Relaxed structures: PdNi2ZnSb4

Biaxial strain was applied to PdNi2ZnSb4 in the (100) plane. Positive strain is tensile. Indices refer to the conventional cell of the ordered crystal (P2/m). On the hexagonal axes of the simpler crystal in which Zn and Pd aren't told apart, (100) is of the type {0001}. The atoms and the rest of the lattice relaxed, so that the only stress is the imposed one.

PdNi2ZnSb4 (P2/m), -3% biaxial strain in the (100) plane, relaxed in PBE (VASP):
{"group": "P2/m", "cell": {"a": 5.481, "b": 4.016, "c": 6.988, "beta": 90.37}, "sites": [["Ni", "1d", 0.5, 0, 0], ["Ni", "1h", 0.5, 0.5, 0.5], ["Pd", "1a", 0, 0, 0], ["Sb", "2m", 0.2876, 0, 0.3269], ["Sb", "2n", 0.278, 0.5, 0.8371], ["Zn", "1f", 0, 0.5, 0.5]]}

PdNi2ZnSb4 (P2/m), -1.5% biaxial strain in the (100) plane, relaxed in PBE (VASP):
{"group": "P2/m", "cell": {"a": 5.391, "b": 4.079, "c": 7.096, "beta": 90.45}, "sites": [["Ni", "1d", 0.5, 0, 0], ["Ni", "1h", 0.5, 0.5, 0.5], ["Pd", "1a", 0, 0, 0], ["Sb", "2m", 0.2886, 0, 0.3263], ["Sb", "2n", 0.277, 0.5, 0.8378], ["Zn", "1f", 0, 0.5, 0.5]]}

PdNi2ZnSb4 (P2/m), +1.5% biaxial strain in the (100) plane, relaxed in PBE (VASP):
{"group": "P2/m", "cell": {"a": 5.255, "b": 4.203, "c": 7.312, "beta": 90.66}, "sites": [["Ni", "1d", 0.5, 0, 0], ["Ni", "1h", 0.5, 0.5, 0.5], ["Pd", "1a", 0, 0, 0], ["Sb", "2m", 0.2912, 0, 0.325], ["Sb", "2n", 0.2749, 0.5, 0.8396], ["Zn", "1f", 0, 0.5, 0.5]]}

PdNi2ZnSb4 (P2/m), +3% biaxial strain in the (100) plane, relaxed in PBE (VASP):
{"group": "P2/m", "cell": {"a": 5.202, "b": 4.265, "c": 7.42, "beta": 90.81}, "sites": [["Ni", "1d", 0.5, 0, 0], ["Ni", "1h", 0.5, 0.5, 0.5], ["Pd", "1a", 0, 0, 0], ["Sb", "2m", 0.2929, 0, 0.3242], ["Sb", "2n", 0.2739, 0.5, 0.8406], ["Zn", "1f", 0, 0.5, 0.5]]}

PdNi2ZnSb4 (P2/m), +3% biaxial strain in the (100) plane, other dimensions held, relaxed in PBE (VASP):
{"group": "P2/m", "cell": {"a": 5.317, "b": 4.265, "c": 7.42, "beta": 90.56}, "sites": [["Ni", "1d", 0.5, 0, 0], ["Ni", "1h", 0.5, 0.5, 0.5], ["Pd", "1a", 0, 0, 0], ["Sb", "2m", 0.2951, 0, 0.3237], ["Sb", "2n", 0.2754, 0.5, 0.8413], ["Zn", "1f", 0, 0.5, 0.5]]}
